Relaxed structures: NdRu2Ge2

Films of NdRu2Ge2 with (100) faces were cut to different thicknesses. Each has the bulk's composition, and bare surfaces. The in-plane lattice was held at the bulk's, and all atoms relaxed.

NdRu2Ge2 (I4/mmm), relaxed in r2SCAN (VASP):
{"group": "I4/mmm", "cell": {"a": 4.278, "c": 10.001}, "sites": [["Ge", "4e", 0, 0, 0.3658], ["Nd", "2a", 0, 0, 0], ["Ru", "4d", 0, 0.5, 0.25]]}

NdRu2Ge2 (I4/mmm), relaxed in PBEsol (VASP):
{"group": "I4/mmm", "cell": {"a": 4.237, "c": 9.964}, "sites": [["Ge", "4e", 0, 0, 0.3682], ["Nd", "2a", 0, 0, 0], ["Ru", "4d", 0, 0.5, 0.25]]}

The (100) surface of NdRu2Ge2 (I4/mmm), 4.2 Å film, relaxed in r2SCAN (VASP):
10
Lattice="10.0001 0 0 0 4.2778 0 0 0 15.0979" pbc="T T F"
Ge 1.311 2.139 6.119
Ge 8.689 2.139 6.119
Ru 2.424 0 6.822
Ru 7.576 0 6.822
Nd 5 2.139 6.917
Nd 0 0 8.181
Ru 2.576 2.139 8.276
Ru 7.424 2.139 8.276
Ge 3.689 0 8.979
Ge 6.311 0 8.979

The (100) surface of NdRu2Ge2 (I4/mmm), 4.2 Å film, relaxed in PBEsol (VASP):
10
Lattice="9.9656 0 0 0 4.2366 0 0 0 15.0979" pbc="T T F"
Ge 1.301 2.118 6.106
Ge 8.665 2.118 6.106
Ru 2.435 0 6.83
Ru 7.531 0 6.83
Nd 4.983 2.118 6.926
Nd 0 0 8.172
Ru 2.548 2.118 8.268
Ru 7.418 2.118 8.268
Ge 3.682 0 8.992
Ge 6.284 0 8.992

The (100) surface of NdRu2Ge2 (I4/mmm), 6.3 Å film, relaxed in r2SCAN (VASP):
15
Lattice="10.0001 0 0 0 4.2778 0 0 0 17.1959" pbc="T T F"
Ge 1.369 2.139 6.419
Ge 8.632 2.139 6.419
Ru 2.52 0 6.547
Ru 7.48 0 6.547
Nd 5 2.139 6.549
Nd 0 0 8.598
Ge 3.719 0 8.598
Ge 6.281 0 8.598
Ru 2.515 2.139 8.598
Ru 7.486 2.139 8.598
Ru 2.52 0 10.649
Ru 7.48 0 10.649
Nd 5 2.139 10.647
Ge 1.369 2.139 10.777
Ge 8.632 2.139 10.777

The (100) surface of NdRu2Ge2 (I4/mmm), 6.3 Å film, relaxed in PBEsol (VASP):
15
Lattice="9.9656 0 0 0 4.2366 0 0 0 17.1959" pbc="T T F"
Ge 1.348 2.118 6.422
Ge 8.617 2.118 6.422
Ru 2.519 0 6.558
Ru 7.446 0 6.558
Nd 4.983 2.118 6.575
Nd 0 0 8.598
Ge 3.719 0 8.598
Ge 6.247 0 8.598
Ru 2.493 2.118 8.598
Ru 7.473 2.118 8.598
Ru 2.519 0 10.637
Ru 7.446 0 10.637
Nd 4.983 2.118 10.621
Ge 1.348 2.118 10.774
Ge 8.617 2.118 10.774

The (100) surface of NdRu2Ge2 (I4/mmm), 8.4 Å film, relaxed in r2SCAN (VASP):
20
Lattice="10.0001 0 0 0 4.2778 0 0 0 19.2938" pbc="T T F"
Ge 1.475 2.139 6.375
Ge 8.525 2.139 6.375
Ru 2.62 0 6.549
Ru 7.38 0 6.549
Nd 5 2.139 6.509
Nd 0 0 8.407
Ru 2.559 2.139 8.572
Ru 7.441 2.139 8.572
Ge 3.72 0 8.685
Ge 6.28 0 8.685
Ge 1.28 2.139 10.609
Ge 8.72 2.139 10.609
Ru 2.441 0 10.722
Ru 7.559 0 10.722
Nd 5 2.139 10.887
Ru 2.38 2.139 12.745
Ru 7.62 2.139 12.745
Nd 0 0 12.785
Ge 3.525 0 12.919
Ge 6.475 0 12.919

The (100) surface of NdRu2Ge2 (I4/mmm), 8.4 Å film, relaxed in PBEsol (VASP):
20
Lattice="9.9656 0 0 0 4.2366 0 0 0 19.2938" pbc="T T F"
Ge 1.433 2.118 6.391
Ge 8.532 2.118 6.391
Nd 4.983 2.118 6.548
Ru 2.615 0 6.576
Ru 7.351 0 6.576
Nd 0 0 8.424
Ru 2.55 2.118 8.577
Ru 7.416 2.118 8.577
Ge 3.724 0 8.699
Ge 6.241 0 8.699
Ge 1.258 2.118 10.595
Ge 8.707 2.118 10.595
Ru 2.433 0 10.717
Ru 7.533 0 10.717
Nd 4.983 2.118 10.869
Nd 0 0 12.746
Ru 2.368 2.118 12.718
Ru 7.598 2.118 12.718
Ge 3.55 0 12.903
Ge 6.416 0 12.903
